Crystal record: MoSn3S4Se4 (Pm)

The starting structure is that of SnS2 (P6_3mc), with 1/4 of the Sn replaced by Mo and 1/2 of the S replaced by Se in one ordered arrangement.

Structure relaxed by r2SCAN+rVV10 in the program VASP. Relaxed separately: rev-vdW-DF2 (VASP).

Computing times, on virtual CPUs of a shared AMD EPYC server
Method | k-points | One run
r2SCAN+rVV10 (VASP) | 5×9×3 | 4.6 min on 16 CPUs
rev-vdW-DF2 (VASP) | 5×9×3 | 2 min on 8 CPUs
SCAN+rVV10 (VASP) | 5×9×3 | 5.2 min on 6 CPUs
HSE06 (VASP) | 3×5×2 | 16 min on 16 CPUs
One run is the wall time to compute the 12-atom cell from scratch, at fixed geometry with those k-points, plus any analysis of its bands, orbitals and charges, which differs between methods.

A machine-learned potential finds that this structure, once disturbed, distorts and gains at least 11 meV per atom. The formation energy's elemental references include the S8 molecule. The density of states is a broadened average over interpolated bands, and can be 20% or more from the value at the Fermi level itself.

data_MoSn3S4Se4
_symmetry_space_group_name_H-M 'Pm'
_symmetry_Int_Tables_number 6
_cell_length_a 6.565
_cell_length_b 3.652
_cell_length_c 12.102
_cell_angle_alpha 90
_cell_angle_beta 90.72
_cell_angle_gamma 90
loop_
_atom_site_label
_atom_site_fract_x
_atom_site_fract_y
_atom_site_fract_z
S1 0.997 0 0.0011
S2 0.0187 0 0.5102
S3 0.4987 0.5 0.0025
S4 0.4984 0.5 0.5084
Se1 0.6288 0 0.7492
Se2 0.8394 0.5 0.2553
Se3 0.1931 0.5 0.7389
Se4 0.3376 0 0.2541
Mo1 0.3238 0 0.5991
Sn1 0.8302 0.5 0.637
Sn2 0.6669 0 0.1228
Sn3 0.1673 0.5 0.1213

Property | Method and value
Formation energy (eV/atom) | r2SCAN+rVV10 gives −0.476, rev-vdW-DF2 gives −0.412
Volume per atom (Å³) | r2SCAN+rVV10 gives 24.17, rev-vdW-DF2 gives 24.16
Density of states within 0.4 eV of E_F (states/eV per atom) | r2SCAN+rVV10 gives 0.27, rev-vdW-DF2 gives 0.31

It has no band gap in r2SCAN+rVV10.